Relaxed structures: Pt3Ge

Films of Pt3Ge with (010) faces were cut to different thicknesses. Each has the bulk's composition, and bare surfaces. The in-plane lattice was held at the bulk's, and all atoms relaxed.

Pt3Ge (C2/m), relaxed in PBEsol (Quantum ESPRESSO):
{"group": "C2/m", "cell": {"a": 7.82, "b": 7.812, "c": 5.469, "beta": 134.04}, "sites": [["Ge", "4i", 0.2307, 0.5, 0.5022], ["Pt", "4g", 0, 0.1987, 0], ["Pt", "4h", 0, 0.2651, 0.5], ["Pt", "4i", 0.2197, 0.5, 0.0443]]}

The (010) surface of Pt3Ge (C2/m), 3.9 Å film, relaxed in PBEsol (Quantum ESPRESSO):
8
Lattice="5.6218 -0.0043 0 -0.0409 5.4728 0 0 0 16.6833" pbc="T T F"
Pt -0.02 2.736 6.762
Pt 2.79 2.734 6.856
Pt 1.139 0.887 8.342
Ge 4.176 1.42 8.342
Ge 1.405 4.049 8.342
Pt 4.442 4.581 8.342
Pt 2.79 2.734 9.827
Pt -0.02 2.736 9.921

The (010) surface of Pt3Ge (C2/m), 7.8 Å film, relaxed in PBEsol (Quantum ESPRESSO):
16
Lattice="5.6218 -0.0043 0 -0.0409 5.4728 0 0 0 20.5917" pbc="T T F"
Pt -0.02 2.736 6.706
Pt 2.79 2.734 6.855
Ge 4.247 1.422 8.272
Ge 1.334 4.047 8.272
Pt 1.172 0.953 8.389
Pt 4.409 4.516 8.389
Pt 2.79 2.734 9.867
Pt -0.02 2.736 10.206
Pt 2.811 -0.002 10.386
Pt 0 0 10.724
Pt 1.619 1.782 12.203
Pt 3.962 3.687 12.203
Ge 4.165 1.308 12.319
Ge 1.415 4.161 12.319
Pt 0 0 13.736
Pt 2.811 -0.002 13.886

The (010) surface of Pt3Ge (C2/m), 11.7 Å film, relaxed in PBEsol (Quantum ESPRESSO):
24
Lattice="5.6218 -0.0043 0 -0.0409 5.4728 0 0 0 24.5002" pbc="T T F"
Pt -0.02 2.736 6.706
Pt 2.79 2.734 6.841
Ge 4.239 1.414 8.251
Ge 1.342 4.055 8.251
Pt 1.176 0.964 8.402
Pt 4.404 4.505 8.402
Pt 2.79 2.734 9.868
Pt -0.02 2.736 10.238
Pt 2.811 -0.002 10.384
Pt 0 0 10.729
Ge 4.124 1.283 12.25
Pt 1.63 1.741 12.25
Pt 3.95 3.728 12.25
Ge 1.457 4.185 12.25
Pt 0 0 13.772
Pt 2.811 -0.002 14.116
Pt -0.02 2.736 14.262
Pt 2.79 2.734 14.632
Pt 1.176 0.964 16.098
Pt 4.404 4.505 16.098
Ge 4.239 1.414 16.249
Ge 1.342 4.055 16.249
Pt 2.79 2.734 17.659
Pt -0.02 2.736 17.794
